Orthorhombic Fe3Ga2Ge4 from first principles

This crystal was built from Fe3Al2Si4 (Cmcm) by replacing Al by Ga, then replacing Si by Ge.

Structure relaxed by r2SCAN in our DFT code. Also run on that structure: the hybrid HSE06 (our DFT code). Relaxed separately: PBEsol (our DFT code).

Computing times, on virtual CPUs of a shared AMD EPYC server
Method | k-points | One run
r2SCAN (our DFT code) | 9×9×3 | 3.7 min on 4 CPUs
r2SCAN (VASP) | 9×9×3 | not given
PBEsol (our DFT code) | 9×9×3 | 2.2 min on 2 CPUs
HSE06 (our DFT code) | 9×9×3 | 2.9 min on 16 CPUs
One run is the wall time to compute the 18-atom cell from scratch, at fixed geometry with those k-points, plus any analysis of its bands, orbitals and charges, which differs between methods.

r2SCAN tends to overstate a metal's moments. HSE06 tends to make a metal's bands too wide and its moments too large, so a GGA is often nearer to measurement. The density of states is a broadened average over interpolated bands, and can be 20% or more from the value at the Fermi level itself. The spins were started parallel, and another order may lie lower.

The crystal is orthorhombic (Cmcm). Its primitive cell in fractional coordinates:
a, b, c = 6.855, 6.855, 10.716 Å; α, β, γ = 90°, 90°, 149.6°
Ga 0.5485 0.4515 0.6045
Ga 0.4515 0.5485 0.3955
Ga 0.4515 0.5485 0.1045
Ga 0.5485 0.4515 0.8955
Ge 0.2479 0.7521 0.25
Ge 0.7521 0.2479 0.75
Ge 0.0502 0.9498 0.25
Ge 0.9498 0.0502 0.75
Ge 0.8202 0.1798 0.0274
Ge 0.1798 0.8202 0.9726
Ge 0.1798 0.8202 0.5274
Ge 0.8202 0.1798 0.4726
Fe 0.867 0.133 0.25
Fe 0.133 0.867 0.75
Fe 0.6499 0.3501 0.1283
Fe 0.3501 0.6499 0.8717
Fe 0.3501 0.6499 0.6283
Fe 0.6499 0.3501 0.3717

Property | Method and value
Formation energy (eV/atom) | PBEsol gives −0.160
Spin moment per atom (μB) | HSE06 gives 0.67, PBEsol gives 0.03
Volume per atom (Å³) | PBEsol gives 13.43
Density of states within 0.4 eV of E_F (states/eV per atom) | HSE06 gives 0.25, PBEsol gives 0.49

At 0 K, the machine-learned potential SevenNet-0 finds it unstable against strain. In r2SCAN it is unstable against its elements.